Relaxed structures: Li3Pt

In Li3Pt, every Pt atom was replaced by Cd or Au. Each began in the structure of Li3Pt, and the atoms and the lattice relaxed within its symmetry.

Li3Pt (Fm-3m), relaxed in PBEsol (GPAW) (doubtful):
{"group": "Fm-3m", "cell": {"a": 6.049}, "sites": [["Li", "4b", 0, 0, 0.5], ["Li", "8c", 0.25, 0.25, 0.25], ["Pt", "4a", 0, 0, 0]]}

Li3Pt (Fm-3m), relaxed in PBE (VASP):
{"group": "Fm-3m", "cell": {"a": 6.067}, "sites": [["Li", "4b", 0, 0, 0.5], ["Li", "8c", 0.25, 0.25, 0.25], ["Pt", "4a", 0, 0, 0]]}

Li3Pt (Fm-3m), relaxed in r2SCAN+SOC (VASP):
{"group": "Fm-3m", "cell": {"a": 6.032}, "sites": [["Li", "4b", 0, 0, 0.5], ["Li", "8c", 0.25, 0.25, 0.25], ["Pt", "4a", 0, 0, 0]]}

Li3Pt (Fm-3m), relaxed in LDA (SIESTA):
{"group": "Fm-3m", "cell": {"a": 5.908}, "sites": [["Li", "4b", 0, 0, 0.5], ["Li", "8c", 0.25, 0.25, 0.25], ["Pt", "4a", 0, 0, 0]]}

Li3Cd (Fm-3m), relaxed in PBE (VASP):
{"group": "Fm-3m", "cell": {"a": 6.642}, "sites": [["Cd", "4a", 0, 0, 0], ["Li", "4b", 0, 0, 0.5], ["Li", "8c", 0.25, 0.25, 0.25]]}

Li3Cd (Fm-3m), relaxed in r2SCAN+SOC (VASP):
{"group": "Fm-3m", "cell": {"a": 6.642}, "sites": [["Cd", "4a", 0, 0, 0], ["Li", "4b", 0, 0, 0.5], ["Li", "8c", 0.25, 0.25, 0.25]]}

Li3Cd (Fm-3m), relaxed in LDA (SIESTA):
{"group": "Fm-3m", "cell": {"a": 6.398}, "sites": [["Cd", "4a", 0, 0, 0], ["Li", "4b", 0, 0, 0.5], ["Li", "8c", 0.25, 0.25, 0.25]]}

Li3Au (Fm-3m), relaxed in r2SCAN+SOC (VASP):
{"group": "Fm-3m", "cell": {"a": 6.237}, "sites": [["Au", "4a", 0, 0, 0], ["Li", "4b", 0, 0, 0.5], ["Li", "8c", 0.25, 0.25, 0.25]]}

Li3Au (Fm-3m), relaxed in LDA (SIESTA):
{"group": "Fm-3m", "cell": {"a": 6.078}, "sites": [["Au", "4a", 0, 0, 0], ["Li", "4b", 0, 0, 0.5], ["Li", "8c", 0.25, 0.25, 0.25]]}

Li3Cd (Fm-3m), held on the lattice of Li3Pt, relaxed in PBEsol (GPAW) (doubtful):
{"group": "Fm-3m", "cell": {"a": 6.049}, "sites": [["Cd", "4a", 0, 0, 0], ["Li", "4b", 0, 0, 0.5], ["Li", "8c", 0.25, 0.25, 0.25]]}

Li3Cd (Fm-3m), held on the lattice of Li3Pt, relaxed in PBE (VASP):
{"group": "Fm-3m", "cell": {"a": 6.067}, "sites": [["Cd", "4a", 0, 0, 0], ["Li", "4b", 0, 0, 0.5], ["Li", "8c", 0.25, 0.25, 0.25]]}

Li3Cd (Fm-3m), held on the lattice of Li3Pt, relaxed in r2SCAN+SOC (VASP):
{"group": "Fm-3m", "cell": {"a": 6.032}, "sites": [["Cd", "4a", 0, 0, 0], ["Li", "4b", 0, 0, 0.5], ["Li", "8c", 0.25, 0.25, 0.25]]}

Li3Cd (Fm-3m), held on the lattice of Li3Pt, relaxed in LDA (SIESTA):
{"group": "Fm-3m", "cell": {"a": 5.908}, "sites": [["Cd", "4a", 0, 0, 0], ["Li", "4b", 0, 0, 0.5], ["Li", "8c", 0.25, 0.25, 0.25]]}
